Relaxed structures: HfNbF6

The Hf and Nb atoms of HfNbF6 were arranged in different patterns on the sites that they share. All patterns used one cell of 16 atoms with 4 of these sites, and the atoms and the lattice relaxed.

HfNbF6 (I4/mmm), relaxed in r2SCAN (VASP):
{"group": "I4/mmm", "cell": {"a": 5.854, "c": 8.285}, "sites": [["F", "4e", 0, 0, 0.2427], ["F", "8h", 0.243, 0.243, 0], ["Hf", "2a", 0, 0, 0], ["Nb", "2b", 0, 0, 0.5]]}

HfNbF6 (I4/mmm), relaxed in PBEsol (Quantum ESPRESSO):
{"group": "I4/mmm", "cell": {"a": 5.829, "c": 8.248}, "sites": [["F", "4e", 0, 0, 0.245], ["F", "8h", 0.2452, 0.2452, 0], ["Hf", "2a", 0, 0, 0], ["Nb", "2b", 0, 0, 0.5]]}

HfNbF6 (I4/mmm), relaxed in OFR2 (VASP):
{"group": "I4/mmm", "cell": {"a": 5.823, "c": 8.24}, "sites": [["F", "4e", 0, 0, 0.2439], ["F", "8h", 0.2441, 0.2441, 0], ["Hf", "2a", 0, 0, 0], ["Nb", "2b", 0, 0, 0.5]]}

HfNbF6 (I4/mmm), relaxed in AM05 (SIESTA):
{"group": "I4/mmm", "cell": {"a": 5.843, "c": 8.266}, "sites": [["F", "4e", 0, 0, 0.2448], ["F", "8h", 0.2449, 0.2449, 0], ["Hf", "2a", 0, 0, 0], ["Nb", "2b", 0, 0, 0.5]]}

HfNbF6 (P4/mmm), P4/mmm order with 67% unlike pairs, relaxed in r2SCAN (VASP):
{"group": "P4/mmm", "cell": {"a": 5.874, "c": 4.105}, "sites": [["F", "1b", 0, 0, 0.5], ["F", "1d", 0.5, 0.5, 0.5], ["F", "4j", 0.2406, 0.2406, 0], ["Hf", "1a", 0, 0, 0], ["Nb", "1c", 0.5, 0.5, 0]]}

HfNbF6 (P4/mmm), P4/mmm order with 67% unlike pairs, relaxed in PBEsol (Quantum ESPRESSO):
{"group": "P4/mmm", "cell": {"a": 5.835, "c": 4.104}, "sites": [["F", "1b", 0, 0, 0.5], ["F", "1d", 0.5, 0.5, 0.5], ["F", "4j", 0.2438, 0.2438, 0], ["Hf", "1a", 0, 0, 0], ["Nb", "1c", 0.5, 0.5, 0]]}

HfNbF6 (P4/mmm), P4/mmm order with 67% unlike pairs, relaxed in OFR2 (VASP):
{"group": "P4/mmm", "cell": {"a": 5.834, "c": 4.093}, "sites": [["F", "1b", 0, 0, 0.5], ["F", "1d", 0.5, 0.5, 0.5], ["F", "4j", 0.2424, 0.2424, 0], ["Hf", "1a", 0, 0, 0], ["Nb", "1c", 0.5, 0.5, 0]]}

HfNbF6 (P4/mmm), P4/mmm order with 67% unlike pairs, relaxed in AM05 (SIESTA):
{"group": "P4/mmm", "cell": {"a": 5.849, "c": 4.113}, "sites": [["F", "1b", 0, 0, 0.5], ["F", "1d", 0.5, 0.5, 0.5], ["F", "4j", 0.2566, 0.2566, 0], ["Hf", "1c", 0.5, 0.5, 0], ["Nb", "1a", 0, 0, 0]]}

HfNbF6 (P4/mmm), P4/mmm order with 33% unlike pairs, relaxed in r2SCAN (VASP):
{"group": "P4/mmm", "cell": {"a": 4.118, "c": 8.293}, "sites": [["F", "2e", 0, 0.5, 0.5], ["F", "2f", 0, 0.5, 0], ["F", "2h", 0.5, 0.5, 0.24], ["Hf", "1c", 0.5, 0.5, 0], ["Nb", "1d", 0.5, 0.5, 0.5]]}

HfNbF6 (P4/mmm), P4/mmm order with 33% unlike pairs, relaxed in PBEsol (Quantum ESPRESSO):
{"group": "P4/mmm", "cell": {"a": 4.109, "c": 8.249}, "sites": [["F", "2e", 0, 0.5, 0.5], ["F", "2f", 0, 0.5, 0], ["F", "2h", 0.5, 0.5, 0.2428], ["Hf", "1c", 0.5, 0.5, 0], ["Nb", "1d", 0.5, 0.5, 0.5]]}

HfNbF6 (P4/mmm), P4/mmm order with 33% unlike pairs, relaxed in OFR2 (VASP):
{"group": "P4/mmm", "cell": {"a": 4.1, "c": 8.243}, "sites": [["F", "2e", 0, 0.5, 0.5], ["F", "2f", 0, 0.5, 0], ["F", "2h", 0.5, 0.5, 0.2415], ["Hf", "1c", 0.5, 0.5, 0], ["Nb", "1d", 0.5, 0.5, 0.5]]}

HfNbF6 (P4/mmm), P4/mmm order with 33% unlike pairs, relaxed in AM05 (SIESTA):
{"group": "P4/mmm", "cell": {"a": 4.118, "c": 8.266}, "sites": [["F", "2e", 0, 0.5, 0.5], ["F", "2f", 0, 0.5, 0], ["F", "2h", 0.5, 0.5, 0.2424], ["Hf", "1c", 0.5, 0.5, 0], ["Nb", "1d", 0.5, 0.5, 0.5]]}
